Relaxed structures: Mo4SSe3Te4

Hydrostatic pressure was applied to Mo4SSe3Te4. The atoms and the lattice relaxed at each pressure.

Mo4SSe3Te4 (Cm), at 2 GPa, relaxed in r2SCAN+rVV10 (VASP):
{"group": "Cm", "cell": {"a": 27.25, "b": 3.383, "c": 5.853, "beta": 102.35}, "sites": [["Mo", "2a", 0.1285, 0, 0.8084], ["Mo", "2a", 0.1286, 0.5, 0.2797], ["Mo", "2a", 0.369, 0, 0.7037], ["Mo", "2a", 0.3697, 0.5, 0.2037], ["S", "2a", 0.1848, 0.5, 0.0152], ["Se", "2a", 0.0651, 0.5, 0.8958], ["Se", "2a", 0.3086, 0, 0.9789], ["Se", "2a", 0.3088, 0.5, 0.4746], ["Te", "2a", 0.0609, 0, 0.3952], ["Te", "2a", 0.1969, 0, 0.5311], ["Te", "2a", 0.4394, 0.5, 0.6085], ["Te", "2a", 0.4395, 0, 0.1053]]}

Mo4SSe3Te4 (Cm), at 2 GPa, relaxed in rev-vdW-DF2 (VASP):
{"group": "Cm", "cell": {"a": 27.08, "b": 3.375, "c": 5.835, "beta": 102.4}, "sites": [["Mo", "2a", 0.1284, 0, 0.8082], ["Mo", "2a", 0.1285, 0.5, 0.2798], ["Mo", "2a", 0.3691, 0, 0.7038], ["Mo", "2a", 0.37, 0.5, 0.2037], ["S", "2a", 0.1855, 0.5, 0.0162], ["Se", "2a", 0.0639, 0.5, 0.8945], ["Se", "2a", 0.3077, 0, 0.9781], ["Se", "2a", 0.3079, 0.5, 0.4733], ["Te", "2a", 0.0596, 0, 0.3939], ["Te", "2a", 0.1978, 0, 0.532], ["Te", "2a", 0.4408, 0.5, 0.61], ["Te", "2a", 0.4409, 0, 0.1064]]}

Mo4SSe3Te4 (Cm), at 4 GPa, relaxed in r2SCAN+rVV10 (VASP):
{"group": "Cm", "cell": {"a": 26.76, "b": 3.361, "c": 5.813, "beta": 102.5}, "sites": [["Mo", "2a", 0.1285, 0, 0.8085], ["Mo", "2a", 0.1286, 0.5, 0.2798], ["Mo", "2a", 0.3689, 0, 0.7036], ["Mo", "2a", 0.3697, 0.5, 0.2035], ["S", "2a", 0.1861, 0.5, 0.0167], ["Se", "2a", 0.0638, 0.5, 0.8944], ["Se", "2a", 0.3073, 0, 0.978], ["Se", "2a", 0.3076, 0.5, 0.4727], ["Te", "2a", 0.0596, 0, 0.3941], ["Te", "2a", 0.1981, 0, 0.5323], ["Te", "2a", 0.4408, 0.5, 0.6102], ["Te", "2a", 0.4409, 0, 0.1062]]}

Mo4SSe3Te4 (Cm), at 4 GPa, relaxed in rev-vdW-DF2 (VASP):
{"group": "Cm", "cell": {"a": 26.626, "b": 3.352, "c": 5.794, "beta": 102.53}, "sites": [["Mo", "2a", 0.1285, 0, 0.8086], ["Mo", "2a", 0.1285, 0.5, 0.28], ["Mo", "2a", 0.369, 0, 0.7036], ["Mo", "2a", 0.3699, 0.5, 0.2034], ["S", "2a", 0.1869, 0.5, 0.0177], ["Se", "2a", 0.0627, 0.5, 0.8933], ["Se", "2a", 0.3063, 0, 0.9772], ["Se", "2a", 0.3067, 0.5, 0.4713], ["Te", "2a", 0.0584, 0, 0.393], ["Te", "2a", 0.199, 0, 0.5332], ["Te", "2a", 0.442, 0.5, 0.6115], ["Te", "2a", 0.4421, 0, 0.1072]]}

Mo4SSe3Te4 (Cm), at 6 GPa, relaxed in r2SCAN+rVV10 (VASP):
{"group": "Cm", "cell": {"a": 26.406, "b": 3.34, "c": 5.776, "beta": 102.59}, "sites": [["Mo", "2a", 0.1286, 0, 0.8086], ["Mo", "2a", 0.1286, 0.5, 0.2799], ["Mo", "2a", 0.3688, 0, 0.7036], ["Mo", "2a", 0.3697, 0.5, 0.2034], ["S", "2a", 0.1872, 0.5, 0.0179], ["Se", "2a", 0.0629, 0.5, 0.8933], ["Se", "2a", 0.3062, 0, 0.9773], ["Se", "2a", 0.3066, 0.5, 0.4713], ["Te", "2a", 0.0587, 0, 0.3932], ["Te", "2a", 0.199, 0, 0.5331], ["Te", "2a", 0.4418, 0.5, 0.6115], ["Te", "2a", 0.4419, 0, 0.1069]]}

Mo4SSe3Te4 (Cm), at 6 GPa, relaxed in rev-vdW-DF2 (VASP):
{"group": "Cm", "cell": {"a": 26.297, "b": 3.33, "c": 5.757, "beta": 102.61}, "sites": [["Mo", "2a", 0.1285, 0.5, 0.28], ["Mo", "2a", 0.1285, 0, 0.8088], ["Mo", "2a", 0.3688, 0, 0.7035], ["Mo", "2a", 0.3699, 0.5, 0.2032], ["S", "2a", 0.188, 0.5, 0.0189], ["Se", "2a", 0.0617, 0.5, 0.8923], ["Se", "2a", 0.3053, 0, 0.9766], ["Se", "2a", 0.3058, 0.5, 0.4698], ["Te", "2a", 0.0576, 0, 0.3922], ["Te", "2a", 0.1999, 0, 0.534], ["Te", "2a", 0.4429, 0.5, 0.6128], ["Te", "2a", 0.4431, 0, 0.1079]]}

Mo4SSe3Te4 (Cm), at 8 GPa, relaxed in r2SCAN+rVV10 (VASP):
{"group": "Cm", "cell": {"a": 26.123, "b": 3.321, "c": 5.742, "beta": 102.66}, "sites": [["Mo", "2a", 0.1286, 0.5, 0.2799], ["Mo", "2a", 0.1286, 0, 0.8087], ["Mo", "2a", 0.3687, 0, 0.7036], ["Mo", "2a", 0.3697, 0.5, 0.2033], ["S", "2a", 0.1881, 0.5, 0.0188], ["Se", "2a", 0.062, 0.5, 0.8924], ["Se", "2a", 0.3054, 0, 0.9768], ["Se", "2a", 0.3059, 0.5, 0.4701], ["Te", "2a", 0.0579, 0, 0.3925], ["Te", "2a", 0.1997, 0, 0.5337], ["Te", "2a", 0.4426, 0.5, 0.6126], ["Te", "2a", 0.4427, 0, 0.1076]]}

Mo4SSe3Te4 (Cm), at 8 GPa, relaxed in rev-vdW-DF2 (VASP):
{"group": "Cm", "cell": {"a": 26.041, "b": 3.31, "c": 5.722, "beta": 102.66}, "sites": [["Mo", "2a", 0.1285, 0.5, 0.2801], ["Mo", "2a", 0.1286, 0, 0.809], ["Mo", "2a", 0.3687, 0, 0.7034], ["Mo", "2a", 0.3699, 0.5, 0.203], ["S", "2a", 0.1889, 0.5, 0.0199], ["Se", "2a", 0.061, 0.5, 0.8916], ["Se", "2a", 0.3045, 0, 0.9761], ["Se", "2a", 0.305, 0.5, 0.4686], ["Te", "2a", 0.0569, 0, 0.3917], ["Te", "2a", 0.2005, 0, 0.5347], ["Te", "2a", 0.4437, 0.5, 0.6136], ["Te", "2a", 0.4438, 0, 0.1082]]}
